Relaxed structures: Co2AgAl3

One point defect at a time was put into Co2AgAl3: Al vacancy (8-fold site); Al-on-Co antisite. The perfect cell has 24 atoms. Its lattice was held, and the atoms relaxed.

A neutral Al vacancy (8-fold site) in Co2AgAl3 (P4/mmm), 24-atom cell, relaxed in r2SCAN:
{"group": "I4/mmm", "cell": {"a": 5.621, "c": 19.621}, "sites": [["Ag", "8f", 0.25, 0.25, 0.25], ["Al", "2a", 0, 0, 0], ["Al", "4c", 0, 0.5, 0], ["Al", "4e", 0, 0, 0.1418], ["Al", "4e", 0, 0, 0.3576], ["Al", "8g", 0, 0.5, 0.1436], ["Co", "16m", 0.2482, 0.2482, 0.427]]}

A neutral Al vacancy (8-fold site) in Co2AgAl3 (P4/mmm), 24-atom cell, relaxed in PBEsol:
{"group": "I4/mmm", "cell": {"a": 5.634, "c": 19.378}, "sites": [["Ag", "8f", 0.25, 0.25, 0.25], ["Al", "2a", 0, 0, 0], ["Al", "4c", 0, 0.5, 0], ["Al", "4e", 0, 0, 0.1428], ["Al", "4e", 0, 0, 0.3563], ["Al", "8g", 0, 0.5, 0.1448], ["Co", "16m", 0.2474, 0.2474, 0.4266]]}

A neutral Al-on-Co antisite in Co2AgAl3 (P4/mmm), 24-atom cell, spin-polarized, relaxed in r2SCAN:
{"group": "I4mm", "cell": {"a": 5.621, "c": 19.621}, "sites": [["Ag", "2a", 0, 0, 0.4978], ["Ag", "2a", 0, 0, 0.9956], ["Ag", "4b", 0, 0.5, 0.4991], ["Al", "2a", 0, 0, 0.1805], ["Al", "8c", 0.237, 0.237, 0.7543], ["Al", "8c", 0.2439, 0.2439, 0.6003], ["Al", "8c", 0.245, 0.245, 0.3959], ["Co", "2a", 0, 0, 0.3188], ["Co", "2a", 0, 0, 0.6743], ["Co", "2a", 0, 0, 0.8319], ["Co", "4b", 0, 0.5, 0.175], ["Co", "4b", 0, 0.5, 0.3256]]}

A neutral Al-on-Co antisite in Co2AgAl3 (P4/mmm), 24-atom cell, spin-polarized, relaxed in PBEsol:
{"group": "I4mm", "cell": {"a": 5.634, "c": 19.378}, "sites": [["Ag", "2a", 0, 0, 0.4968], ["Ag", "2a", 0, 0, 0.9971], ["Ag", "4b", 0, 0.5, 0.4997], ["Al", "2a", 0, 0, 0.1799], ["Al", "8c", 0.2368, 0.2368, 0.7539], ["Al", "8c", 0.244, 0.244, 0.5992], ["Al", "8c", 0.2453, 0.2453, 0.3972], ["Co", "2a", 0, 0, 0.3193], ["Co", "2a", 0, 0, 0.6735], ["Co", "2a", 0, 0, 0.833], ["Co", "4b", 0, 0.5, 0.1742], ["Co", "4b", 0, 0.5, 0.3257]]}
